Relaxed structures: Cd3Zn2Te5

In Cd3Zn2Te5, every Zn atom was replaced by Mg or Hg. Each began in the structure of Cd3Zn2Te5, and the atoms and the lattice relaxed within its symmetry.

Cd3Zn2Te5 (R3m), relaxed in PBEsol (our DFT code):
{"group": "R3m", "cell": {"a": 4.461, "c": 55.022}, "sites": [["Cd", "3a", 0, 0, 0.3996], ["Cd", "3a", 0, 0, 0.8026], ["Cd", "3a", 0, 0, 0.9965], ["Te", "3a", 0, 0, 0.1548], ["Te", "3a", 0, 0, 0.3488], ["Te", "3a", 0, 0, 0.5501], ["Te", "3a", 0, 0, 0.7518], ["Te", "3a", 0, 0, 0.9456], ["Zn", "3a", 0, 0, 0.2025], ["Zn", "3a", 0, 0, 0.5979]]}

Cd3Zn2Te5 (R3m), relaxed in r2SCAN+rVV10 (our DFT code):
{"group": "R3m", "cell": {"a": 4.473, "c": 55.298}, "sites": [["Cd", "3a", 0, 0, 0.3995], ["Cd", "3a", 0, 0, 0.8026], ["Cd", "3a", 0, 0, 0.9963], ["Te", "3a", 0, 0, 0.1549], ["Te", "3a", 0, 0, 0.3488], ["Te", "3a", 0, 0, 0.5501], ["Te", "3a", 0, 0, 0.7519], ["Te", "3a", 0, 0, 0.9455], ["Zn", "3a", 0, 0, 0.2026], ["Zn", "3a", 0, 0, 0.5978]]}

Cd3Zn2Te5 (R3m), relaxed in WC (SIESTA):
{"group": "R3m", "cell": {"a": 4.485, "c": 55.312}, "sites": [["Cd", "3a", 0, 0, 0.3995], ["Cd", "3a", 0, 0, 0.8023], ["Cd", "3a", 0, 0, 0.9967], ["Te", "3a", 0, 0, 0.1544], ["Te", "3a", 0, 0, 0.3488], ["Te", "3a", 0, 0, 0.5501], ["Te", "3a", 0, 0, 0.7516], ["Te", "3a", 0, 0, 0.9458], ["Zn", "3a", 0, 0, 0.2024], ["Zn", "3a", 0, 0, 0.5983]]}

Cd3Mg2Te5 (R3m), relaxed in r2SCAN (our DFT code):
{"group": "R3m", "cell": {"a": 4.614, "c": 56.425}, "sites": [["Cd", "3a", 0, 0, 0.0008], ["Cd", "3a", 0, 0, 0.1994], ["Cd", "3a", 0, 0, 0.6001], ["Mg", "3a", 0, 0, 0.4003], ["Mg", "3a", 0, 0, 0.7993], ["Te", "3a", 0, 0, 0.0512], ["Te", "3a", 0, 0, 0.2497], ["Te", "3a", 0, 0, 0.45], ["Te", "3a", 0, 0, 0.6504], ["Te", "3a", 0, 0, 0.8489]]}

Cd3Mg2Te5 (R3m), relaxed in PBEsol (our DFT code):
{"group": "R3m", "cell": {"a": 4.578, "c": 55.947}, "sites": [["Cd", "3a", 0, 0, 0.0005], ["Cd", "3a", 0, 0, 0.1997], ["Cd", "3a", 0, 0, 0.6], ["Mg", "3a", 0, 0, 0.4001], ["Mg", "3a", 0, 0, 0.7995], ["Te", "3a", 0, 0, 0.0508], ["Te", "3a", 0, 0, 0.2498], ["Te", "3a", 0, 0, 0.45], ["Te", "3a", 0, 0, 0.6502], ["Te", "3a", 0, 0, 0.8493]]}

Cd3Mg2Te5 (R3m), relaxed in r2SCAN+rVV10 (our DFT code):
{"group": "R3m", "cell": {"a": 4.589, "c": 56.122}, "sites": [["Cd", "3a", 0, 0, 0.4], ["Cd", "3a", 0, 0, 0.8005], ["Cd", "3a", 0, 0, 0.9992], ["Mg", "3a", 0, 0, 0.2007], ["Mg", "3a", 0, 0, 0.5998], ["Te", "3a", 0, 0, 0.151], ["Te", "3a", 0, 0, 0.3497], ["Te", "3a", 0, 0, 0.55], ["Te", "3a", 0, 0, 0.7503], ["Te", "3a", 0, 0, 0.9489]]}

Cd3Mg2Te5 (R3m), relaxed in WC (SIESTA):
{"group": "R3m", "cell": {"a": 4.595, "c": 56.147}, "sites": [["Cd", "3a", 0, 0, 0.4], ["Cd", "3a", 0, 0, 0.8002], ["Cd", "3a", 0, 0, 0.9997], ["Mg", "3a", 0, 0, 0.2003], ["Mg", "3a", 0, 0, 0.6], ["Te", "3a", 0, 0, 0.1504], ["Te", "3a", 0, 0, 0.3499], ["Te", "3a", 0, 0, 0.55], ["Te", "3a", 0, 0, 0.7501], ["Te", "3a", 0, 0, 0.9494]]}

Cd3Hg2Te5 (R3m), relaxed in r2SCAN (our DFT code):
{"group": "R3m", "cell": {"a": 4.643, "c": 56.793}, "sites": [["Cd", "3a", 0, 0, 0.2], ["Cd", "3a", 0, 0, 0.6], ["Cd", "3a", 0, 0, 0.9999], ["Hg", "3a", 0, 0, 0.3999], ["Hg", "3a", 0, 0, 0.8], ["Te", "3a", 0, 0, 0.0499], ["Te", "3a", 0, 0, 0.2501], ["Te", "3a", 0, 0, 0.45], ["Te", "3a", 0, 0, 0.65], ["Te", "3a", 0, 0, 0.8502]]}

Cd3Hg2Te5 (R3m), relaxed in PBEsol (our DFT code):
{"group": "R3m", "cell": {"a": 4.597, "c": 56.216}, "sites": [["Cd", "3a", 0, 0, 0.0002], ["Cd", "3a", 0, 0, 0.4], ["Cd", "3a", 0, 0, 0.7999], ["Hg", "3a", 0, 0, 0.2], ["Hg", "3a", 0, 0, 0.6001], ["Te", "3a", 0, 0, 0.1498], ["Te", "3a", 0, 0, 0.35], ["Te", "3a", 0, 0, 0.5501], ["Te", "3a", 0, 0, 0.7499], ["Te", "3a", 0, 0, 0.9502]]}

Cd3Hg2Te5 (R3m), relaxed in r2SCAN+rVV10 (our DFT code):
{"group": "R3m", "cell": {"a": 4.613, "c": 56.418}, "sites": [["Cd", "3a", 0, 0, 0.2], ["Cd", "3a", 0, 0, 0.6], ["Cd", "3a", 0, 0, 0.9999], ["Hg", "3a", 0, 0, 0.4], ["Hg", "3a", 0, 0, 0.8], ["Te", "3a", 0, 0, 0.0499], ["Te", "3a", 0, 0, 0.2501], ["Te", "3a", 0, 0, 0.45], ["Te", "3a", 0, 0, 0.65], ["Te", "3a", 0, 0, 0.8502]]}

Cd3Hg2Te5 (R3m), relaxed in WC (SIESTA):
{"group": "R3m", "cell": {"a": 4.61, "c": 56.363}, "sites": [["Cd", "3a", 0, 0, 0.0003], ["Cd", "3a", 0, 0, 0.4], ["Cd", "3a", 0, 0, 0.7997], ["Hg", "3a", 0, 0, 0.1999], ["Hg", "3a", 0, 0, 0.6003], ["Te", "3a", 0, 0, 0.1497], ["Te", "3a", 0, 0, 0.35], ["Te", "3a", 0, 0, 0.5501], ["Te", "3a", 0, 0, 0.7497], ["Te", "3a", 0, 0, 0.9502]]}
